Computed properties of Al3InGaP3As2 (Pm)

Al3InGaP3As2 was modelled from In4GaP3As2 (R3m; itself made from InP by substitution) by replacing 75% of the In by Al in an ordered pattern.

VASP relaxed the cell in PBEsol, with PBE PAW potentials (Al, P, Ga_d, As, In_d), a 450 eV cutoff, Gaussian smearing of 0.02 eV. A copy was also relaxed with the machine-learned potential MACE-MPA-0.

Computing times, on virtual CPUs of a shared server
Method | k-points | One run
PBEsol (VASP) | 5×3×1 | not given
MS2 (GPAW) | 5×3×1 | 8.9 min on 4 CPUs
MACE-MPA-0 | n/a | under 1 s on 1 CPU
One run is the wall time to compute the 20-atom cell from scratch, at fixed geometry with those k-points, plus any analysis of its bands, orbitals and charges, which differs between methods.

The formation energy's elemental references include orthorhombic P.

The crystal is monoclinic (Pm). Its primitive cell in POSCAR format:
Al3InGaP3As2
1.0
-1.9933 -3.4524 0
-5.9575 3.4396 -0.0063
1.973 -1.1391 -16.2436
P Ga As Al In
6 2 4 6 2
Direct
0.5 0.9383 0.3615
0 0.4664 0.3481
0 0.8497 0.5543
0.5 0.3546 0.5606
0 0.2482 0.7478
0.5 0.7498 0.7478
0.5 0.0974 0.793
0 0.5977 0.793
0 0.0632 0.1458
0.5 0.5334 0.1452
0.5 0.1469 0.9434
0 0.6485 0.9446
0 0.9999 0.9953
0.5 0.4968 0.9947
0 0.4049 0.2025
0 0.8002 0.4074
0 0.1989 0.6021
0.5 0.7024 0.6022
0.5 0.8978 0.2061
0.5 0.3049 0.4046

Property | PBEsol | MACE-MPA-0
Band gap (eV) | 0.93 | n/a
Formation energy (eV/atom) | −0.397 | −0.445
Volume per atom (Å³) | 22.28 | 22.88
Bulk modulus (GPa) | n/a | 82

In PBEsol the gap is direct in this ordered cell; the valence edge is mainly As p; the conduction edge is mainly Ga s and P s. MS2 in the program GPAW disagrees on the band gap, giving 1.38 eV. The tight-binding model GFN1-xTB has no result, as it failed a test of convergence.

At 0 K, MACE-MPA-0 finds no imaginary vibration in a supercell of 80 atoms. Its PBEsol energy of mixing from In4GaP3As2 and Al4GaP3As2 in the R3m structure is +7 meV/atom.